Crystal record: La3SbBiAs (C2/c)

This crystal was derived from La3PAs2 (Immm) by replacing P by Sb, then replacing 50% of the As by Bi in an ordered pattern.

We optimised the atoms and lattice with plane-wave r2SCAN in our DFT code, keeping the symmetry. We then ran r2SCAN+SOC (our DFT code) on the result. For comparison we relaxed it with PBEsol (our DFT code) and the machine-learned potential PET-OMat-S.

Computing times, on virtual CPUs of a shared AMD EPYC server
Method | k-points | One run
r2SCAN (our DFT code) | 5×4×5 | 2.4 min on 1 CPU
PBEsol (our DFT code) | 5×4×5 | 86 s on 1 CPU
r2SCAN+SOC (our DFT code) | 5×4×5 | 3.2 min on 6 CPUs
v2-sregTM (VASP) | 5×4×5 | not given
HSE06 (our DFT code) | 5×4×5 | 88 s on 8 CPUs
HISS (our DFT code) | 5×4×5 | 1.8 min on 8 CPUs
PET-OMat-S | n/a | under 1 s on 1 CPU
One run is the wall time to compute the 12-atom cell from scratch, at fixed geometry with those k-points, plus any analysis of its bands, orbitals and charges, which differs between methods.

The density of states is a broadened average over interpolated bands, and can be 20% or more from the value at the Fermi level itself.

data_La3SbBiAs
_symmetry_space_group_name_H-M 'C2/c'
_symmetry_Int_Tables_number 15
_cell_length_a 7.955
_cell_length_b 13.737
_cell_length_c 7.904
_cell_angle_alpha 90
_cell_angle_beta 109.3
_cell_angle_gamma 90
loop_
_atom_site_label
_atom_site_fract_x
_atom_site_fract_y
_atom_site_fract_z
Sb1 0 0.2464 0.75
As1 0 0.4157 0.25
Bi1 0 0.0822 0.25
La1 0.25 0.75 0
La2 0.2681 0.0805 0

Formation energy (eV/atom): r2SCAN gives −1.536, PBEsol gives −1.258, PET-OMat-S gives −1.261
Volume per atom (Å³): r2SCAN gives 33.97, PBEsol gives 32.37, PET-OMat-S gives 33.85
Bulk modulus (GPa): PET-OMat-S gives 53
Density of states within 0.4 eV of E_F (states/eV per atom): r2SCAN gives 0.12, PBEsol gives 0.22, r2SCAN+SOC gives 0.16

It has no band gap in r2SCAN. It has none in HSE06 or HISS either. PBEsol+D3(BJ) in the program GPAW has no result, as it didn't converge within the allowed steps.

At 0 K, r2SCAN finds no imaginary vibration at the zone centre. Its r2SCAN energy of mixing from La3SbAs2 and La3SbBi2 in the Immm structure is +17 meV/atom.